Relaxed structures: PtTe2

In PtTe2, one Pt atom in 9 was replaced by Ru, Hf or Re. All runs used one cell of 27 atoms, in which the atoms and the lattice relaxed.

Ru substituting for Pt in PtTe2 (P-3m1), 1 in 9, relaxed in PBEsol:
{"group": "R-3m", "cell": {"a": 12.091, "c": 15.405}, "sites": [["Pt", "6c", 0, 0, 0.3322], ["Pt", "18f", 0, 0.333, 0], ["Ru", "3a", 0, 0, 0], ["Te", "18h", 0.1079, 0.2158, 0.9137], ["Te", "18h", 0.1098, 0.5549, 0.2471], ["Te", "18h", 0.1107, 0.5554, 0.9113]]}

Hf substituting for Pt in PtTe2 (P-3m1), 1 in 9, relaxed in PBEsol:
27
Lattice="-0.0333 6.9453 5.4166 -6.0075 3.4684 -5.3775 -6.0314 -3.4438 5.4166" pbc="T T T"
Te -9.875 1.27 -1.706
Te -6.097 1.132 -1.362
Te -2.074 1.124 -1.436
Te -8.091 4.623 -1.311
Te -4.028 4.577 -1.307
Te -6.014 8.257 -1.215
Pt -6.071 3.446 0.026
Pt -2.022 3.4 0.076
Pt -4.048 6.896 0.079
Te -8.075 2.28 1.399
Te -4.069 2.264 1.4
Te -6.074 5.766 1.414
Te -6.087 1.132 4.085
Te -8.103 4.593 4.084
Te -4.068 4.608 4.07
Hf -5.783 -2.983 5.431
Pt -4.098 -0.064 5.431
Pt -2.038 3.503 5.431
Pt -8.143 6.935 5.408
Pt -4.103 6.927 5.405
Pt -6.079 3.45 5.458
Te -1.941 5.905 6.699
Te -8.07 2.271 6.846
Te -4.049 2.29 6.795
Te -6.121 5.785 6.791
Te -10.088 5.751 6.92
Te -6.061 -0.932 7.19

Re substituting for Pt in PtTe2 (P-3m1), 1 in 9, relaxed in PBEsol:
{"group": "R-3m", "cell": {"a": 12.095, "c": 15.537}, "sites": [["Pt", "6c", 0, 0, 0.3319], ["Pt", "18f", 0, 0.3342, 0], ["Re", "3a", 0, 0, 0], ["Te", "18h", 0.1085, 0.217, 0.9135], ["Te", "18h", 0.1099, 0.5549, 0.2478], ["Te", "18h", 0.111, 0.2221, 0.2448]]}
